Relaxed structures: SnSi8C

In SnSi8C, every Sn atom was replaced by Ge or Pb. Each began in the structure of SnSi8C, and the atoms and the lattice relaxed within its symmetry.

SnSi8C (R3m), relaxed in vdW-DF3-opt2 (Quantum ESPRESSO):
{"group": "R3m", "cell": {"a": 3.788, "c": 47.173}, "sites": [["C", "3a", 0, 0, 0.0515], ["Si", "3a", 0, 0, 0.092], ["Si", "3a", 0, 0, 0.2573], ["Si", "3a", 0, 0, 0.3069], ["Si", "3a", 0, 0, 0.4429], ["Si", "3a", 0, 0, 0.4929], ["Si", "3a", 0, 0, 0.6574], ["Si", "3a", 0, 0, 0.7074], ["Si", "3a", 0, 0, 0.8434], ["Sn", "3a", 0, 0, 0.8983]]}

SnSi8C (R3m), relaxed in r2SCAN+SOC (our DFT code):
{"group": "R3m", "cell": {"a": 3.784, "c": 46.997}, "sites": [["C", "3a", 0, 0, 0.0516], ["Si", "3a", 0, 0, 0.0922], ["Si", "3a", 0, 0, 0.257], ["Si", "3a", 0, 0, 0.3066], ["Si", "3a", 0, 0, 0.4432], ["Si", "3a", 0, 0, 0.4932], ["Si", "3a", 0, 0, 0.6571], ["Si", "3a", 0, 0, 0.7071], ["Si", "3a", 0, 0, 0.8436], ["Sn", "3a", 0, 0, 0.8985]]}

SnSi8C (R3m), relaxed in LDA (CP2K):
{"group": "R3m", "cell": {"a": 3.728, "c": 46.508}, "sites": [["C", "3a", 0, 0, 0.9485], ["Si", "3a", 0, 0, 0.1562], ["Si", "3a", 0, 0, 0.2928], ["Si", "3a", 0, 0, 0.3428], ["Si", "3a", 0, 0, 0.5069], ["Si", "3a", 0, 0, 0.5569], ["Si", "3a", 0, 0, 0.6935], ["Si", "3a", 0, 0, 0.7432], ["Si", "3a", 0, 0, 0.9079], ["Sn", "3a", 0, 0, 0.1015]]}

GeSi8C (R3m), relaxed in r2SCAN (our DFT code):
{"group": "R3m", "cell": {"a": 3.728, "c": 45.926}, "sites": [["C", "3a", 0, 0, 0.9486], ["Ge", "3a", 0, 0, 0.1002], ["Si", "3a", 0, 0, 0.1523], ["Si", "3a", 0, 0, 0.2941], ["Si", "3a", 0, 0, 0.3451], ["Si", "3a", 0, 0, 0.5037], ["Si", "3a", 0, 0, 0.5549], ["Si", "3a", 0, 0, 0.6966], ["Si", "3a", 0, 0, 0.7476], ["Si", "3a", 0, 0, 0.9069]]}

GeSi8C (R3m), relaxed in PBEsol (our DFT code):
{"group": "R3m", "cell": {"a": 3.714, "c": 45.915}, "sites": [["C", "3a", 0, 0, 0.9488], ["Ge", "3a", 0, 0, 0.1004], ["Si", "3a", 0, 0, 0.1523], ["Si", "3a", 0, 0, 0.2938], ["Si", "3a", 0, 0, 0.3448], ["Si", "3a", 0, 0, 0.504], ["Si", "3a", 0, 0, 0.555], ["Si", "3a", 0, 0, 0.6964], ["Si", "3a", 0, 0, 0.7474], ["Si", "3a", 0, 0, 0.9072]]}

GeSi8C (R3m), relaxed in r2SCAN+SOC (our DFT code):
{"group": "R3m", "cell": {"a": 3.728, "c": 45.927}, "sites": [["C", "3a", 0, 0, 0.0514], ["Ge", "3a", 0, 0, 0.8998], ["Si", "3a", 0, 0, 0.0931], ["Si", "3a", 0, 0, 0.2524], ["Si", "3a", 0, 0, 0.3034], ["Si", "3a", 0, 0, 0.4451], ["Si", "3a", 0, 0, 0.4963], ["Si", "3a", 0, 0, 0.6549], ["Si", "3a", 0, 0, 0.7059], ["Si", "3a", 0, 0, 0.8477]]}

GeSi8C (R3m), relaxed in HSE06 (our DFT code):
{"group": "R3m", "cell": {"a": 3.721, "c": 45.916}, "sites": [["C", "3a", 0, 0, 0.0514], ["Ge", "3a", 0, 0, 0.8997], ["Si", "3a", 0, 0, 0.093], ["Si", "3a", 0, 0, 0.2525], ["Si", "3a", 0, 0, 0.3035], ["Si", "3a", 0, 0, 0.4451], ["Si", "3a", 0, 0, 0.4962], ["Si", "3a", 0, 0, 0.655], ["Si", "3a", 0, 0, 0.706], ["Si", "3a", 0, 0, 0.8477]]}

GeSi8C (R3m), relaxed in LDA (CP2K):
{"group": "R3m", "cell": {"a": 3.682, "c": 45.503}, "sites": [["C", "3a", 0, 0, 0.9486], ["Ge", "3a", 0, 0, 0.1003], ["Si", "3a", 0, 0, 0.1522], ["Si", "3a", 0, 0, 0.2939], ["Si", "3a", 0, 0, 0.3449], ["Si", "3a", 0, 0, 0.5038], ["Si", "3a", 0, 0, 0.5549], ["Si", "3a", 0, 0, 0.6966], ["Si", "3a", 0, 0, 0.7476], ["Si", "3a", 0, 0, 0.9071]]}

PbSi8C (R3m), relaxed in r2SCAN (our DFT code):
{"group": "R3m", "cell": {"a": 3.798, "c": 47.378}, "sites": [["C", "3a", 0, 0, 0.9483], ["Pb", "3a", 0, 0, 0.102], ["Si", "3a", 0, 0, 0.1578], ["Si", "3a", 0, 0, 0.2925], ["Si", "3a", 0, 0, 0.3421], ["Si", "3a", 0, 0, 0.5078], ["Si", "3a", 0, 0, 0.5575], ["Si", "3a", 0, 0, 0.6923], ["Si", "3a", 0, 0, 0.7415], ["Si", "3a", 0, 0, 0.9081]]}

PbSi8C (R3m), relaxed in PBEsol (our DFT code):
{"group": "R3m", "cell": {"a": 3.772, "c": 47.459}, "sites": [["C", "3a", 0, 0, 0.9485], ["Pb", "3a", 0, 0, 0.1025], ["Si", "3a", 0, 0, 0.1581], ["Si", "3a", 0, 0, 0.2921], ["Si", "3a", 0, 0, 0.3416], ["Si", "3a", 0, 0, 0.5082], ["Si", "3a", 0, 0, 0.5577], ["Si", "3a", 0, 0, 0.692], ["Si", "3a", 0, 0, 0.741], ["Si", "3a", 0, 0, 0.9084]]}

PbSi8C (R3m), relaxed in vdW-DF3-opt2 (Quantum ESPRESSO):
{"group": "R3m", "cell": {"a": 3.801, "c": 47.625}, "sites": [["C", "3a", 0, 0, 0.0516], ["Pb", "3a", 0, 0, 0.8977], ["Si", "3a", 0, 0, 0.0918], ["Si", "3a", 0, 0, 0.2589], ["Si", "3a", 0, 0, 0.308], ["Si", "3a", 0, 0, 0.4423], ["Si", "3a", 0, 0, 0.4919], ["Si", "3a", 0, 0, 0.6582], ["Si", "3a", 0, 0, 0.7078], ["Si", "3a", 0, 0, 0.8419]]}

PbSi8C (R3m), relaxed in r2SCAN+SOC (our DFT code):
{"group": "R3m", "cell": {"a": 3.796, "c": 47.336}, "sites": [["C", "3a", 0, 0, 0.0517], ["Pb", "3a", 0, 0, 0.898], ["Si", "3a", 0, 0, 0.0919], ["Si", "3a", 0, 0, 0.2583], ["Si", "3a", 0, 0, 0.3076], ["Si", "3a", 0, 0, 0.4426], ["Si", "3a", 0, 0, 0.4923], ["Si", "3a", 0, 0, 0.6578], ["Si", "3a", 0, 0, 0.7074], ["Si", "3a", 0, 0, 0.8424]]}

PbSi8C (R3m), relaxed in HSE06 (our DFT code):
{"group": "R3m", "cell": {"a": 3.789, "c": 47.297}, "sites": [["C", "3a", 0, 0, 0.0516], ["Pb", "3a", 0, 0, 0.898], ["Si", "3a", 0, 0, 0.0918], ["Si", "3a", 0, 0, 0.2584], ["Si", "3a", 0, 0, 0.3076], ["Si", "3a", 0, 0, 0.4425], ["Si", "3a", 0, 0, 0.4923], ["Si", "3a", 0, 0, 0.6579], ["Si", "3a", 0, 0, 0.7076], ["Si", "3a", 0, 0, 0.8424]]}

PbSi8C (R3m), relaxed in LDA (CP2K):
{"group": "R3m", "cell": {"a": 3.743, "c": 46.748}, "sites": [["C", "3a", 0, 0, 0.0516], ["Pb", "3a", 0, 0, 0.8982], ["Si", "3a", 0, 0, 0.092], ["Si", "3a", 0, 0, 0.2578], ["Si", "3a", 0, 0, 0.3072], ["Si", "3a", 0, 0, 0.4427], ["Si", "3a", 0, 0, 0.4925], ["Si", "3a", 0, 0, 0.6577], ["Si", "3a", 0, 0, 0.7074], ["Si", "3a", 0, 0, 0.8428]]}

GeSi8C (R3m), held on the lattice of SnSi8C, relaxed in r2SCAN (our DFT code):
{"group": "R3m", "cell": {"a": 3.784, "c": 47.001}, "sites": [["C", "3a", 0, 0, 0.0519], ["Ge", "3a", 0, 0, 0.8998], ["Si", "3a", 0, 0, 0.0931], ["Si", "3a", 0, 0, 0.2523], ["Si", "3a", 0, 0, 0.3034], ["Si", "3a", 0, 0, 0.4451], ["Si", "3a", 0, 0, 0.4962], ["Si", "3a", 0, 0, 0.6548], ["Si", "3a", 0, 0, 0.7059], ["Si", "3a", 0, 0, 0.8476]]}

GeSi8C (R3m), held on the lattice of SnSi8C, relaxed in PBEsol (our DFT code):
{"group": "R3m", "cell": {"a": 3.762, "c": 46.994}, "sites": [["C", "3a", 0, 0, 0.9483], ["Ge", "3a", 0, 0, 0.1004], ["Si", "3a", 0, 0, 0.1524], ["Si", "3a", 0, 0, 0.2939], ["Si", "3a", 0, 0, 0.3448], ["Si", "3a", 0, 0, 0.5041], ["Si", "3a", 0, 0, 0.555], ["Si", "3a", 0, 0, 0.6965], ["Si", "3a", 0, 0, 0.7474], ["Si", "3a", 0, 0, 0.9072]]}

GeSi8C (R3m), held on the lattice of SnSi8C, relaxed in r2SCAN+SOC (our DFT code):
{"group": "R3m", "cell": {"a": 3.784, "c": 46.992}, "sites": [["C", "3a", 0, 0, 0.0519], ["Ge", "3a", 0, 0, 0.8998], ["Si", "3a", 0, 0, 0.0931], ["Si", "3a", 0, 0, 0.2523], ["Si", "3a", 0, 0, 0.3034], ["Si", "3a", 0, 0, 0.4451], ["Si", "3a", 0, 0, 0.4962], ["Si", "3a", 0, 0, 0.6548], ["Si", "3a", 0, 0, 0.7059], ["Si", "3a", 0, 0, 0.8476]]}

GeSi8C (R3m), held on the lattice of SnSi8C, relaxed in HSE06 (our DFT code):
{"group": "R3m", "cell": {"a": 3.777, "c": 46.938}, "sites": [["C", "3a", 0, 0, 0.0519], ["Ge", "3a", 0, 0, 0.8997], ["Si", "3a", 0, 0, 0.093], ["Si", "3a", 0, 0, 0.2524], ["Si", "3a", 0, 0, 0.3035], ["Si", "3a", 0, 0, 0.445], ["Si", "3a", 0, 0, 0.4961], ["Si", "3a", 0, 0, 0.655], ["Si", "3a", 0, 0, 0.706], ["Si", "3a", 0, 0, 0.8475]]}

GeSi8C (R3m), held on the lattice of SnSi8C, relaxed in LDA (CP2K):
{"group": "R3m", "cell": {"a": 3.728, "c": 46.51}, "sites": [["C", "3a", 0, 0, 0.0518], ["Ge", "3a", 0, 0, 0.8997], ["Si", "3a", 0, 0, 0.0929], ["Si", "3a", 0, 0, 0.2524], ["Si", "3a", 0, 0, 0.3033], ["Si", "3a", 0, 0, 0.445], ["Si", "3a", 0, 0, 0.4961], ["Si", "3a", 0, 0, 0.655], ["Si", "3a", 0, 0, 0.706], ["Si", "3a", 0, 0, 0.8477]]}
